Crystal record: BaSrV2O7 (Immm)

The starting structure is that of BaSrTa2O7 (Immm), with Ta replaced by V.

VASP relaxed the atoms and the lattice in PBE+U, with PBE PAW potentials (O, V_pv, Sr_sv, Ba_sv_GW), a 520 eV cutoff, Gaussian smearing of 0.05 eV, U = 3.25 eV on V d and 6×6×6 k-points along the computed cell's own vectors. r2SCAN was run once at that geometry, with no U, from the same starting spins. The spins are collinear and spin–orbit coupling is left out, so no moment has an orbital part. An atom's moment is the part within a sphere round it, so the atoms' moments needn't add up to the cell's.

Computing times, on virtual CPUs of a shared Intel Xeon server
Method | k-points | Work | Runs | Total CPU time
PBE+U (VASP) | 6×6×6 | 1 cell of 22 atoms, relaxed | 4 | 6.4 h
r2SCAN (VASP) | 6×6×6 | 1 cell of 22 atoms, fixed geometry | 1 | 2.7 h
A total includes any relaxation, mostly from another method's geometry, and further runs for band edges, spin states, other properties or references, whose cells and meshes can differ.

A machine-learned potential finds that the relaxed structure, once disturbed, distorts and gains about 49 meV per atom or more. The PBE+U formation energy is against the pure elements, each relaxed by the same method but with no U on V. It includes the fitted corrections of Wang et al. (2021) that the Materials Project uses: −0.687 eV for each O and −1.700 eV for each V. In a test on known compounds, such values lay typically 0.05 eV per atom from measured enthalpies, and over 0.18 in one case of ten. It doesn't show whether the crystal is stable against other compounds.

Net spin moment of the 22-atom cell: PBE+U gives 0.00 μB, r2SCAN gives 0.00 μB
Formation energy: PBE+U gives −2.778 eV/atom
Volume: PBE+U gives 13.38 Å³ per atom

In PBE+U the state given has no atom with a moment of 0.1 μB or more, and a gap at the computed k-points. Its spins started with sizes of 3 μB on V. The crystal was first relaxed from a start with parallel spins, and two other patterns of signs were then tried at that geometry. Both ended with much the same moments as the first. An order that wasn't tried may lie lower. The relaxation kept the symmetry of the atoms and their starting spins. Any distortions of under 0.02 Å were then averaged out.

The crystal is orthorhombic, Immm (No. 71), with a = 3.858 Å, b = 7.612 Å, c = 20.043 Å. These and the sites are of the conventional cell, and the computed one has 22 atoms.

Element | Site | Position | Spin moment in PBE+U (μB) | Spin moment in r2SCAN (μB)
O | 4i | 0, 0, 0.0981 | 0.00 | 0.00
O | 8l | 0, 0.2533, 0.4053 | 0.00 | 0.00
O | 8l | 0, 0.2505, 0.1894 | 0.00 | 0.00
O | 4g | 0, 0.2465, 0 | 0.00 | 0.00
O | 4j | 0, 1/2, 0.0925 | 0.00 | 0.00
V | 8l | 0, 0.2545, 0.1021 | 0.00 | 0.00
Sr | 2c | 0, 0, 1/2 | 0.00 | 0.00
Sr | 2b | 1/2, 0, 0 | 0.00 | 0.00
Ba | 4j | 1/2, 0, 0.2124 | 0.00 | 0.00